Relaxed structures: Ga2AsSb

One point defect at a time was put into Ga2AsSb: Sb vacancy; Li interstitial. The perfect cell has 52 atoms. Its lattice was held, and the atoms relaxed.

A neutral Sb vacancy in Ga2AsSb (R3m), 52-atom cell, relaxed in r2SCAN:
{"group": "R3", "cell": {"a": 15.062, "c": 20.482}, "sites": [["As", "3a", 0, 0, 0.4895], ["As", "9b", 0.024, 0.5908, 0.1566], ["As", "9b", 0.0499, 0.1754, 0.8247], ["As", "9b", 0.1005, 0.3596, 0.1568], ["As", "9b", 0.1825, 0.1302, 0.158], ["Ga", "3a", 0, 0, 0.1424], ["Ga", "3a", 0, 0, 0.6092], ["Ga", "9b", 0.0244, 0.5869, 0.785], ["Ga", "9b", 0.0256, 0.594, 0.2772], ["Ga", "9b", 0.0358, 0.132, 0.9451], ["Ga", "9b", 0.054, 0.1809, 0.4537], ["Ga", "9b", 0.0935, 0.358, 0.2766], ["Ga", "9b", 0.1006, 0.3559, 0.7856], ["Ga", "9b", 0.1776, 0.1271, 0.7843], ["Ga", "9b", 0.1853, 0.1277, 0.279], ["Sb", "9b", 0.0399, 0.5888, 0.6554], ["Sb", "9b", 0.0558, 0.1819, 0.3239], ["Sb", "9b", 0.1146, 0.3722, 0.6557], ["Sb", "9b", 0.1815, 0.1252, 0.6552]]}

A neutral Sb vacancy in Ga2AsSb (R3m), 52-atom cell, relaxed in PBE:
{"group": "R3", "cell": {"a": 15.272, "c": 20.744}, "sites": [["As", "3a", 0, 0, 0.4894], ["As", "9b", 0.0238, 0.5906, 0.1566], ["As", "9b", 0.0499, 0.1756, 0.8243], ["As", "9b", 0.1007, 0.3598, 0.1567], ["As", "9b", 0.1828, 0.1305, 0.1581], ["Ga", "3a", 0, 0, 0.1436], ["Ga", "3a", 0, 0, 0.6092], ["Ga", "9b", 0.0243, 0.5869, 0.7851], ["Ga", "9b", 0.0257, 0.5941, 0.2773], ["Ga", "9b", 0.0359, 0.1326, 0.9447], ["Ga", "9b", 0.0541, 0.1809, 0.4539], ["Ga", "9b", 0.0935, 0.3578, 0.2765], ["Ga", "9b", 0.1006, 0.3564, 0.7856], ["Ga", "9b", 0.1775, 0.127, 0.7843], ["Ga", "9b", 0.1851, 0.1276, 0.279], ["Sb", "9b", 0.0399, 0.5887, 0.6554], ["Sb", "9b", 0.0557, 0.1819, 0.3241], ["Sb", "9b", 0.1146, 0.3722, 0.6556], ["Sb", "9b", 0.1815, 0.1251, 0.6552]]}

A neutral Li interstitial in Ga2AsSb (R3m), 52-atom cell, relaxed in r2SCAN:
{"group": "R3", "cell": {"a": 15.062, "c": 20.482}, "sites": [["As", "3a", 0, 0, 0.8735], ["As", "9b", 0.0308, 0.5936, 0.5425], ["As", "9b", 0.0517, 0.1795, 0.2079], ["As", "9b", 0.1016, 0.3584, 0.5415], ["As", "9b", 0.1792, 0.1281, 0.5415], ["Ga", "3a", 0, 0, 0.5051], ["Ga", "3a", 0, 0, 0.9923], ["Ga", "9b", 0.0252, 0.5889, 0.6623], ["Ga", "9b", 0.0271, 0.5888, 0.1712], ["Ga", "9b", 0.0497, 0.1792, 0.8377], ["Ga", "9b", 0.0518, 0.1788, 0.3279], ["Ga", "9b", 0.101, 0.3582, 0.6611], ["Ga", "9b", 0.1034, 0.3596, 0.1712], ["Ga", "9b", 0.1794, 0.1281, 0.6612], ["Ga", "9b", 0.1882, 0.134, 0.1737], ["Li", "3a", 0, 0, 0.1267], ["Sb", "3a", 0, 0, 0.3754], ["Sb", "9b", 0.0253, 0.5895, 0.0416], ["Sb", "9b", 0.0513, 0.1793, 0.7082], ["Sb", "9b", 0.1027, 0.36, 0.0416], ["Sb", "9b", 0.1808, 0.1285, 0.042]]}

A neutral Li interstitial in Ga2AsSb (R3m), 52-atom cell, relaxed in PBE:
{"group": "R3", "cell": {"a": 15.272, "c": 20.744}, "sites": [["As", "3a", 0, 0, 0.8733], ["As", "9b", 0.0307, 0.5936, 0.5426], ["As", "9b", 0.0515, 0.1792, 0.2078], ["As", "9b", 0.1017, 0.3584, 0.5416], ["As", "9b", 0.1792, 0.128, 0.5416], ["Ga", "3a", 0, 0, 0.5051], ["Ga", "3a", 0, 0, 0.9921], ["Ga", "9b", 0.0251, 0.5888, 0.6625], ["Ga", "9b", 0.0272, 0.589, 0.1711], ["Ga", "9b", 0.0498, 0.1794, 0.8376], ["Ga", "9b", 0.0519, 0.1787, 0.328], ["Ga", "9b", 0.1011, 0.3583, 0.6613], ["Ga", "9b", 0.1032, 0.3595, 0.1711], ["Ga", "9b", 0.1794, 0.128, 0.6613], ["Ga", "9b", 0.1879, 0.1339, 0.1736], ["Li", "3a", 0, 0, 0.1261], ["Sb", "3a", 0, 0, 0.3755], ["Sb", "9b", 0.0253, 0.5895, 0.0415], ["Sb", "9b", 0.0514, 0.1794, 0.7081], ["Sb", "9b", 0.1026, 0.3601, 0.0416], ["Sb", "9b", 0.1806, 0.1284, 0.042]]}
